Computed properties of Cs2CdGeCl6 (Fm-3m)

The starting structure is a calculated one from the Open Quantum Materials Database.

Structure relaxed by HSE06 in the program VASP. Also run on that structure: mBJ (VASP). Relaxed separately: r2SCAN (VASP) and the machine-learned potential PET-MAD-S 1.6.

Computing times, on virtual CPUs of a shared Intel Xeon server
Method | k-points | One run
HSE06 (VASP) | 2×2×2 | 6.4 min on 1 CPU
r2SCAN (VASP) | 5×5×5 | 2.3 min on 2 CPUs
mBJ (VASP) | 5×5×5 | 8.7 min on 1 CPU
HSE12 (VASP) | 2×2×2 | 1.9 min on 6 CPUs
PET-MAD-S 1.6 | n/a | under 1 s on 1 CPU
One run is the wall time to compute the 10-atom cell from scratch, at fixed geometry with those k-points, plus any analysis of its bands, orbitals and charges, which differs between methods. Semilocal runs correct the energies, forces and stresses of HSE06 (VASP) and HSE12 (VASP) for a coarse k-mesh, and a single run's time leaves them out.

The HSE06 k-mesh is coarse, which can put its gap about 0.05 eV off.

The crystal is cubic (Fm-3m). Its primitive cell in fractional coordinates:
a, b, c = 7.501, 7.501, 7.501 Å; α, β, γ = 60°, 60°, 60°
Cl 0.7503 0.2497 0.2497
Cl 0.2497 0.7503 0.7503
Cl 0.2497 0.7503 0.2497
Cl 0.7503 0.2497 0.7503
Cl 0.2497 0.2497 0.7503
Cl 0.7503 0.7503 0.2497
Ge 0.5 0.5 0.5
Cd 0 0 0
Cs 0.25 0.25 0.25
Cs 0.75 0.75 0.75

Cd has 6 Cl at 2.65 Å; Ge has 6 Cl at 2.65 Å.

At 0 K, HSE06 finds no imaginary vibration at the zone centre.

Band gap (eV): HSE06 gives 2.74, r2SCAN gives 2.14, mBJ gives 2.86
Formation energy (eV/atom): HSE06 gives −1.476, r2SCAN gives −1.626, PET-MAD-S 1.6 gives −1.657
Volume per atom (Å³): HSE06 gives 29.84, r2SCAN gives 29.37, PET-MAD-S 1.6 gives 29.38
Bulk modulus (GPa): PET-MAD-S 1.6 gives 31
Harmonic-mean electron mass (m_e): r2SCAN gives 0.315, mBJ gives 0.381
Harmonic-mean hole mass (m_e): r2SCAN gives 0.62, mBJ gives 0.76
Shear modulus (GPa): PET-MAD-S 1.6 gives 16
Debye temperature from elasticity (K): PET-MAD-S 1.6 gives 224

In HSE06 the gap is indirect; the valence edge is mainly Cl p and Ge s; the conduction edge is mainly Ge p and Cd s.